Relaxed structures: LiHg3

Films of LiHg3 with (0001) faces were cut to different thicknesses. Each has the bulk's composition, and bare surfaces. The in-plane lattice was held at the bulk's, and all atoms relaxed.

The (0001) surface of LiHg3 (P63/mmc), 4.8 Å film, relaxed in r2SCAN (VASP) (doubtful):
8
Lattice="6.4567 0 0 -3.2283 5.5916 0 0 0 15.4107" pbc="T T F"
Hg 0 1.872 6.376
Hg -1.607 4.656 6.376
Hg 1.607 4.656 6.376
Li 3.228 1.864 6.567
Li 0 3.728 8.844
Hg 1.621 0.936 9.035
Hg 4.836 0.936 9.035
Hg 3.228 3.72 9.035

The (0001) surface of LiHg3 (P63/mmc), 4.8 Å film, relaxed in PBEsol (VASP):
8
Lattice="6.2224 0 0 -3.1112 5.3887 0 0 0 15.4107" pbc="T T F"
Hg 0 1.804 6.369
Hg -1.549 4.487 6.369
Hg 1.549 4.487 6.369
Li 3.111 1.796 6.57
Li 0 3.592 8.84
Hg 1.563 0.902 9.042
Hg 4.66 0.902 9.042
Hg 3.111 3.585 9.042

The (0001) surface of LiHg3 (P63/mmc), 7.2 Å film, relaxed in r2SCAN (VASP) (doubtful):
12
Lattice="6.4567 0 0 -3.2283 5.5916 0 0 0 17.8214" pbc="T T F"
Hg 0 1.894 6.328
Hg -1.588 4.644 6.328
Hg 1.588 4.644 6.328
Li 3.228 1.864 6.627
Hg 1.626 0.939 8.911
Hg 4.831 0.939 8.911
Li 0 3.728 8.911
Hg 3.228 3.715 8.911
Li 3.228 1.864 11.194
Hg 0 1.894 11.494
Hg -1.588 4.644 11.494
Hg 1.588 4.644 11.494

The (0001) surface of LiHg3 (P63/mmc), 7.2 Å film, relaxed in PBEsol (VASP):
12
Lattice="6.2224 0 0 -3.1112 5.3887 0 0 0 17.8214" pbc="T T F"
Hg 0 1.815 6.327
Hg -1.539 4.481 6.327
Hg 1.539 4.481 6.327
Li 3.111 1.796 6.52
Hg 1.577 0.91 8.911
Hg 4.646 0.91 8.911
Li 0 3.592 8.911
Hg 3.111 3.568 8.911
Li 3.111 1.796 11.301
Hg 0 1.815 11.495
Hg -1.539 4.481 11.495
Hg 1.539 4.481 11.495

The (0001) surface of LiHg3 (P63/mmc), 9.6 Å film, relaxed in r2SCAN (VASP) (doubtful):
16
Lattice="6.4567 0 0 -3.2283 5.5916 0 0 0 20.2321" pbc="T T F"
Hg 0 1.88 6.391
Hg -1.6 4.652 6.391
Hg 1.6 4.652 6.391
Li 3.228 1.864 6.646
Hg 1.655 0.955 8.895
Hg 4.802 0.955 8.895
Li 0 3.728 8.897
Hg 3.228 3.681 8.895
Hg 0 1.911 11.337
Li 3.228 1.864 11.335
Hg -1.574 4.636 11.337
Hg 1.574 4.636 11.337
Li 0 3.728 13.586
Hg 1.628 0.94 13.842
Hg 4.829 0.94 13.842
Hg 3.228 3.712 13.842

The (0001) surface of LiHg3 (P63/mmc), 9.6 Å film, relaxed in PBEsol (VASP):
16
Lattice="6.2224 0 0 -3.1112 5.3887 0 0 0 20.2321" pbc="T T F"
Hg 0 1.812 6.359
Hg -1.542 4.483 6.359
Hg 1.542 4.483 6.359
Li 3.111 1.796 6.547
Hg 1.587 0.916 8.894
Hg 4.635 0.916 8.894
Li 0 3.592 8.893
Hg 3.111 3.556 8.894
Hg 0 1.833 11.338
Li 3.111 1.796 11.339
Hg -1.524 4.472 11.338
Hg 1.524 4.472 11.338
Li 0 3.592 13.685
Hg 1.569 0.906 13.874
Hg 4.654 0.906 13.874
Hg 3.111 3.577 13.874
